Trigonal Al5InPAs5 from first principles

Al5InPAs5 was derived from In6PAs5 (R3; itself made from InAs by substitution) by replacing 83.3% of the In by Al in an ordered pattern.

How was it computed?
HSE06: hybrid DFT (VASP), gave the structure
r2SCAN: meta-GGA DFT (VASP), relaxed for itself
PET-OMAD-S+D3(BJ): machine-learned potential, relaxed for itself

Computing times, on virtual CPUs of a shared Intel Xeon server
Method | k-points | One run
HSE06 (VASP) | 2×2×2 | 2.9 min on 2 CPUs
r2SCAN (VASP) | 5×5×5 | 3.3 min on 2 CPUs
PET-OMAD-S+D3(BJ) | n/a | under 1 s on 1 CPU
One run is the wall time to compute the 12-atom cell from scratch, at fixed geometry with those k-points, plus any analysis of its bands, orbitals and charges, which differs between methods. Semilocal runs correct the energies, forces and stresses of HSE06 (VASP) for a coarse k-mesh, and a single run's time leaves them out.

The formation energy's elemental references include orthorhombic P. The HSE06 k-mesh is coarse, which can put its gap about 0.1 eV off.

Where are the atoms?
{"space_group": "R3 (No. 146, hexagonal axes)", "abc_angstrom": [6.973, 6.973, 19.886], "angles": [90, 90, 120], "sites": [["P", "3a", 0, 0, 0.8696], ["As", "9b", 0.001, 0.6503, 0.0436], ["As", "3a", 0, 0, 0.5429], ["As", "3a", 0, 0, 0.2072], ["Al", "9b", 0.664, 0.0052, 0.1674], ["In", "3a", 0, 0, 0.9978], ["Al", "3a", 0, 0, 0.6669], ["Al", "3a", 0, 0, 0.332]]}

What is known of its stability?
At 0 K, PET-OMAD-S+D3(BJ) finds no imaginary vibration at the zone centre. Its HSE06 energy of mixing from In6PAs5 and Al6PAs5 in the R3 structure is +6 meV/atom.

What does the calculation predict?
Property | Method and value
Band gap (eV) | HSE06 gives 2.31, r2SCAN gives 1.97
Formation energy (eV/atom) | HSE06 gives −0.593, r2SCAN gives −0.594, PET-OMAD-S+D3(BJ) gives −0.333
Volume per atom (Å³) | HSE06 gives 23.26, r2SCAN gives 23.28, PET-OMAD-S+D3(BJ) gives 22.58
Bulk modulus (GPa) | PET-OMAD-S+D3(BJ) gives 72

In HSE06 the valence edge is mainly As p.